Relaxed structures: Ge3Si

In Ge3Si, every Si atom was replaced by C or Sn. Each began in the structure of Ge3Si, and the atoms and the lattice relaxed within its symmetry.

Ge3Si (P63mc), relaxed in RPBE (VASP):
{"group": "P6_3mc", "cell": {"a": 4.053, "c": 13.279}, "sites": [["Ge", "2a", 0, 0, 0.0906], ["Ge", "2b", "1/3", "2/3", 0.6559], ["Ge", "2b", "1/3", "2/3", 0.8469], ["Si", "2a", 0, 0, 0.4067]]}

Ge3C (P63mc), relaxed in LDA (GPAW):
{"group": "P6_3mc", "cell": {"a": 3.563, "c": 12.116}, "sites": [["C", "2a", 0, 0, 0.4079], ["Ge", "2a", 0, 0, 0.0714], ["Ge", "2b", "1/3", "2/3", 0.66], ["Ge", "2b", "1/3", "2/3", 0.8607]]}

Ge3C (P63mc), relaxed in RPBE (VASP):
{"group": "P6_3mc", "cell": {"a": 3.702, "c": 12.444}, "sites": [["C", "2a", 0, 0, 0.4086], ["Ge", "2a", 0, 0, 0.0718], ["Ge", "2b", "1/3", "2/3", 0.6583], ["Ge", "2b", "1/3", "2/3", 0.8613]]}

Ge3Sn (P63mc), relaxed in LDA (GPAW):
{"group": "P6_3mc", "cell": {"a": 4.126, "c": 13.541}, "sites": [["Ge", "2a", 0, 0, 0.1002], ["Ge", "2b", "1/3", "2/3", 0.6555], ["Ge", "2b", "1/3", "2/3", 0.8368], ["Sn", "2a", 0, 0, 0.4075]]}
